Relaxed structures: InTaS2Se2

Sheets with different numbers of (100) layers were taken from layered InTaS2Se2, stacked as in the bulk. Indices refer to the conventional cell of the ordered crystal (Pm). Each sheet stands free in vacuum, and its atoms and in-plane lattice relaxed.

A sheet of InTaS2Se2 (Pm), 1 layer, relaxed in PBE+D3(BJ) (VASP):
6
Lattice="6.7365 0 0 0 3.6333 0 0 0 16.0591" pbc="T T F"
S 0.859 1.817 6.448
S 4.545 0 6.61
Ta 6.668 0 7.698
In 3.572 1.817 8.273
Se 2.028 0 9.405
Se 5.906 1.817 9.545

A sheet of InTaS2Se2 (Pm), 2 layers, relaxed in PBE+D3(BJ) (VASP):
12
Lattice="6.7162 0 0 0 3.623 0 0 0 21.8781" pbc="T T F"
S 0.861 1.812 6.44
S 4.525 0 6.571
Ta 6.639 0 7.698
In 3.541 1.812 8.215
Se 2.027 0 9.391
Se 5.859 1.812 9.52
S 1.1 1.812 12.326
S 4.787 0 12.418
Ta 0.17 0 13.587
In 3.795 1.812 14.054
Se 2.287 0 15.246
Se 6.101 1.812 15.408

A sheet of InTaS2Se2 (Pm), 3 layers, relaxed in PBE+D3(BJ) (VASP):
18
Lattice="6.702 0 0 0 3.6194 0 0 0 27.6972" pbc="T T F"
S 0.855 1.81 6.431
S 4.5 0 6.554
Ta 6.61 0 7.69
In 3.511 1.81 8.193
Se 2.01 0 9.387
Se 5.829 1.81 9.507
S 1.097 1.81 12.316
S 4.766 0 12.382
Ta 0.155 0 13.581
In 3.762 1.81 13.997
Se 2.283 0 15.228
Se 6.058 1.81 15.376
S 1.356 1.81 18.156
S 5.025 0 18.252
Ta 0.421 0 19.419
In 4.036 1.81 19.888
Se 2.532 0 21.087
Se 6.342 1.81 21.241
